Relaxed structures: Hf2Ti2NbN5

In Hf2Ti2NbN5, every Ti atom was replaced by Al or Zr. Each began in the structure of Hf2Ti2NbN5, and the atoms and the lattice relaxed within its symmetry.

Hf2Ti2NbN5 (R-3m), relaxed in r2SCAN+SOC:
{"group": "R-3m", "cell": {"a": 3.116, "c": 37.952}, "sites": [["Hf", "6c", 0, 0, 0.0979], ["N", "3a", 0, 0, 0], ["N", "6c", 0, 0, 0.2023], ["N", "6c", 0, 0, 0.3971], ["Nb", "3b", 0, 0, 0.5], ["Ti", "6c", 0, 0, 0.3033]]}

Hf2Al2NbN5 (R-3m), relaxed in PBEsol:
{"group": "R-3m", "cell": {"a": 3.041, "c": 37.845}, "sites": [["Al", "6c", 0, 0, 0.3027], ["Hf", "6c", 0, 0, 0.0982], ["N", "3a", 0, 0, 0], ["N", "6c", 0, 0, 0.2015], ["N", "6c", 0, 0, 0.3934], ["Nb", "3b", 0, 0, 0.5]]}

Hf2Al2NbN5 (R-3m), relaxed in r2SCAN+SOC:
{"group": "R-3m", "cell": {"a": 3.05, "c": 38.007}, "sites": [["Al", "6c", 0, 0, 0.3028], ["Hf", "6c", 0, 0, 0.098], ["N", "3a", 0, 0, 0], ["N", "6c", 0, 0, 0.2023], ["N", "6c", 0, 0, 0.3931], ["Nb", "3b", 0, 0, 0.5]]}

Hf2Al2NbN5 (R-3m), relaxed in HSE06:
{"group": "R-3m", "cell": {"a": 3.052, "c": 37.761}, "sites": [["Al", "6c", 0, 0, 0.3028], ["Hf", "6c", 0, 0, 0.0984], ["N", "3a", 0, 0, 0], ["N", "6c", 0, 0, 0.202], ["N", "6c", 0, 0, 0.3934], ["Nb", "3b", 0, 0, 0.5]]}

Hf2Al2NbN5 (R-3m), relaxed in HISS:
{"group": "R-3m", "cell": {"a": 3.043, "c": 37.639}, "sites": [["Al", "6c", 0, 0, 0.3028], ["Hf", "6c", 0, 0, 0.0984], ["N", "3a", 0, 0, 0], ["N", "6c", 0, 0, 0.2023], ["N", "6c", 0, 0, 0.3934], ["Nb", "3b", 0, 0, 0.5]]}

Hf2Zr2NbN5 (R-3m), relaxed in r2SCAN:
{"group": "R-3m", "cell": {"a": 3.201, "c": 39.287}, "sites": [["Hf", "6c", 0, 0, 0.1019], ["N", "3a", 0, 0, 0], ["N", "6c", 0, 0, 0.2001], ["N", "6c", 0, 0, 0.4028], ["Nb", "3b", 0, 0, 0.5], ["Zr", "6c", 0, 0, 0.2999]]}

Hf2Zr2NbN5 (R-3m), relaxed in PBEsol:
{"group": "R-3m", "cell": {"a": 3.179, "c": 39.015}, "sites": [["Hf", "6c", 0, 0, 0.1018], ["N", "3a", 0, 0, 0], ["N", "6c", 0, 0, 0.1995], ["N", "6c", 0, 0, 0.4025], ["Nb", "3b", 0, 0, 0.5], ["Zr", "6c", 0, 0, 0.2997]]}

Hf2Zr2NbN5 (R-3m), relaxed in r2SCAN+SOC:
{"group": "R-3m", "cell": {"a": 3.2, "c": 39.284}, "sites": [["Hf", "6c", 0, 0, 0.1019], ["N", "3a", 0, 0, 0], ["N", "6c", 0, 0, 0.2002], ["N", "6c", 0, 0, 0.4028], ["Nb", "3b", 0, 0, 0.5], ["Zr", "6c", 0, 0, 0.2999]]}

Hf2Zr2NbN5 (R-3m), relaxed in HSE06:
{"group": "R-3m", "cell": {"a": 3.192, "c": 39.043}, "sites": [["Hf", "6c", 0, 0, 0.1023], ["N", "3a", 0, 0, 0], ["N", "6c", 0, 0, 0.2], ["N", "6c", 0, 0, 0.4025], ["Nb", "3b", 0, 0, 0.5], ["Zr", "6c", 0, 0, 0.2999]]}

Hf2Zr2NbN5 (R-3m), relaxed in HISS:
{"group": "R-3m", "cell": {"a": 3.187, "c": 38.962}, "sites": [["Hf", "6c", 0, 0, 0.1024], ["N", "3a", 0, 0, 0], ["N", "6c", 0, 0, 0.2002], ["N", "6c", 0, 0, 0.4025], ["Nb", "3b", 0, 0, 0.5], ["Zr", "6c", 0, 0, 0.3]]}

Hf2Zr2NbN5 (R-3m), held on the lattice of Hf2Ti2NbN5, relaxed in r2SCAN:
{"group": "R-3m", "cell": {"a": 3.116, "c": 37.969}, "sites": [["Hf", "6c", 0, 0, 0.1018], ["N", "3a", 0, 0, 0], ["N", "6c", 0, 0, 0.1997], ["N", "6c", 0, 0, 0.4025], ["Nb", "3b", 0, 0, 0.5], ["Zr", "6c", 0, 0, 0.2997]]}

Hf2Zr2NbN5 (R-3m), held on the lattice of Hf2Ti2NbN5, relaxed in PBEsol:
{"group": "R-3m", "cell": {"a": 3.093, "c": 37.725}, "sites": [["Hf", "6c", 0, 0, 0.1016], ["N", "3a", 0, 0, 0], ["N", "6c", 0, 0, 0.1992], ["N", "6c", 0, 0, 0.4022], ["Nb", "3b", 0, 0, 0.5], ["Zr", "6c", 0, 0, 0.2996]]}

Hf2Zr2NbN5 (R-3m), held on the lattice of Hf2Ti2NbN5, relaxed in r2SCAN+SOC:
{"group": "R-3m", "cell": {"a": 3.115, "c": 37.954}, "sites": [["Hf", "6c", 0, 0, 0.1018], ["N", "3a", 0, 0, 0], ["N", "6c", 0, 0, 0.1997], ["N", "6c", 0, 0, 0.4025], ["Nb", "3b", 0, 0, 0.5], ["Zr", "6c", 0, 0, 0.2997]]}

Hf2Zr2NbN5 (R-3m), held on the lattice of Hf2Ti2NbN5, relaxed in HSE06:
{"group": "R-3m", "cell": {"a": 3.106, "c": 37.712}, "sites": [["Hf", "6c", 0, 0, 0.102], ["N", "3a", 0, 0, 0], ["N", "6c", 0, 0, 0.1996], ["N", "6c", 0, 0, 0.4022], ["Nb", "3b", 0, 0, 0.5], ["Zr", "6c", 0, 0, 0.2998]]}

Hf2Zr2NbN5 (R-3m), held on the lattice of Hf2Ti2NbN5, relaxed in HISS:
{"group": "R-3m", "cell": {"a": 3.1, "c": 37.603}, "sites": [["Hf", "6c", 0, 0, 0.1021], ["N", "3a", 0, 0, 0], ["N", "6c", 0, 0, 0.1997], ["N", "6c", 0, 0, 0.4022], ["Nb", "3b", 0, 0, 0.5], ["Zr", "6c", 0, 0, 0.2998]]}
